Relaxed structures: NpF3

In NpF3, every Np atom was replaced by Sc, Y, La or Lu. Each began in the structure of NpF3, and the atoms and the lattice relaxed within its symmetry.

NpF3 (P63/mmc), spin-polarized, unstable to distortion according to a learned potential, relaxed in r2SCAN (VASP):
{"group": "P6_3/mmc", "cell": {"a": 4.108, "c": 7.247}, "sites": [["F", "2b", 0, 0, 0.25], ["F", "4f", "1/3", "2/3", 0.0808], ["Np", "2d", "1/3", "2/3", 0.75]]}

ScF3 (P63/mmc), unstable to distortion according to a learned potential, relaxed in PBEsol (our DFT code):
{"group": "P6_3/mmc", "cell": {"a": 3.738, "c": 6.47}, "sites": [["F", "2b", 0, 0, 0.25], ["F", "4f", "1/3", "2/3", 0.0718], ["Sc", "2d", "1/3", "2/3", 0.75]]}

LuF3 (P63/mmc), unstable to distortion according to a learned potential, relaxed in PBEsol (our DFT code):
{"group": "P6_3/mmc", "cell": {"a": 3.853, "c": 6.818}, "sites": [["F", "2b", 0, 0, 0.25], ["F", "4f", "1/3", "2/3", 0.0765], ["Lu", "2d", "1/3", "2/3", 0.75]]}

LuF3 (P63/mmc), unstable to distortion according to a learned potential, relaxed in r2SCAN (VASP):
{"group": "P6_3/mmc", "cell": {"a": 3.868, "c": 6.842}, "sites": [["F", "2b", 0, 0, 0.25], ["F", "4f", "1/3", "2/3", 0.0767], ["Lu", "2d", "1/3", "2/3", 0.75]]}

LuF3 (P63/mmc), held on the lattice of NpF3, relaxed in PBEsol (our DFT code):
{"group": "P6_3/mmc", "cell": {"a": 4.083, "c": 7.186}, "sites": [["F", "2b", 0, 0, 0.25], ["F", "4f", "1/3", "2/3", 0.07], ["Lu", "2d", "1/3", "2/3", 0.75]]}

LuF3 (P63/mmc), held on the lattice of NpF3, relaxed in r2SCAN (VASP):
{"group": "P6_3/mmc", "cell": {"a": 4.108, "c": 7.247}, "sites": [["F", "2b", 0, 0, 0.25], ["F", "4f", "1/3", "2/3", 0.0706], ["Lu", "2d", "1/3", "2/3", 0.75]]}
